Relaxed structures: ZrTaNbN3

A uniaxial stress strained ZrTaNbN3 along [100]. Positive strain is tensile. Indices refer to the conventional cell of the ordered crystal (Amm2). The atoms and the rest of the lattice relaxed, so that the only stress is the imposed one.

ZrTaNbN3 (Amm2), -1.5% uniaxial strain along [100], relaxed in PBEsol (VASP):
{"group": "Amm2", "cell": {"a": 5.435, "b": 3.023, "c": 15.719}, "sites": [["N", "4c", 0.2401, 0, 0.3324], ["N", "4c", 0.2422, 0, 0.0027], ["N", "4c", 0.2434, 0, 0.6647], ["Nb", "2a", 0, 0, 0.8884], ["Nb", "2b", 0.5, 0, 0.1115], ["Ta", "2a", 0, 0, 0.2225], ["Ta", "2a", 0, 0, 0.5562], ["Zr", "2b", 0.5, 0, 0.4462], ["Zr", "2b", 0.5, 0, 0.7756]]}

ZrTaNbN3 (Amm2), -0.75% uniaxial strain along [100], relaxed in PBEsol (VASP):
{"group": "Amm2", "cell": {"a": 5.476, "b": 3.017, "c": 15.691}, "sites": [["N", "4c", 0.2399, 0, 0.3324], ["N", "4c", 0.2419, 0, 0.0027], ["N", "4c", 0.2432, 0, 0.6647], ["Nb", "2a", 0, 0, 0.8884], ["Nb", "2b", 0.5, 0, 0.1114], ["Ta", "2a", 0, 0, 0.2225], ["Ta", "2a", 0, 0, 0.5562], ["Zr", "2b", 0.5, 0, 0.4462], ["Zr", "2b", 0.5, 0, 0.7755]]}

ZrTaNbN3 (Amm2), +0.75% uniaxial strain along [100], relaxed in PBEsol (VASP):
{"group": "Amm2", "cell": {"a": 5.559, "b": 3.007, "c": 15.638}, "sites": [["N", "4c", 0.2394, 0, 0.3324], ["N", "4c", 0.2412, 0, 0.0027], ["N", "4c", 0.2428, 0, 0.6647], ["Nb", "2a", 0, 0, 0.8884], ["Nb", "2b", 0.5, 0, 0.1114], ["Ta", "2a", 0, 0, 0.2226], ["Ta", "2a", 0, 0, 0.5561], ["Zr", "2b", 0.5, 0, 0.4463], ["Zr", "2b", 0.5, 0, 0.7754]]}

ZrTaNbN3 (Amm2), +1.5% uniaxial strain along [100], relaxed in PBEsol (VASP):
{"group": "Amm2", "cell": {"a": 5.601, "b": 3.003, "c": 15.614}, "sites": [["N", "4c", 0.2391, 0, 0.3324], ["N", "4c", 0.2409, 0, 0.0027], ["N", "4c", 0.2426, 0, 0.6648], ["Nb", "2a", 0, 0, 0.8884], ["Nb", "2b", 0.5, 0, 0.1114], ["Ta", "2a", 0, 0, 0.2226], ["Ta", "2a", 0, 0, 0.5561], ["Zr", "2b", 0.5, 0, 0.4463], ["Zr", "2b", 0.5, 0, 0.7754]]}

ZrTaNbN3 (Amm2), +1.5% uniaxial strain along [100], other dimensions held, relaxed in PBEsol (VASP):
{"group": "Amm2", "cell": {"a": 5.601, "b": 3.012, "c": 15.664}, "sites": [["N", "4c", 0.2391, 0, 0.3324], ["N", "4c", 0.2409, 0, 0.0027], ["N", "4c", 0.2426, 0, 0.6647], ["Nb", "2a", 0, 0, 0.8883], ["Nb", "2b", 0.5, 0, 0.1114], ["Ta", "2a", 0, 0, 0.2226], ["Ta", "2a", 0, 0, 0.5561], ["Zr", "2b", 0.5, 0, 0.4464], ["Zr", "2b", 0.5, 0, 0.7753]]}
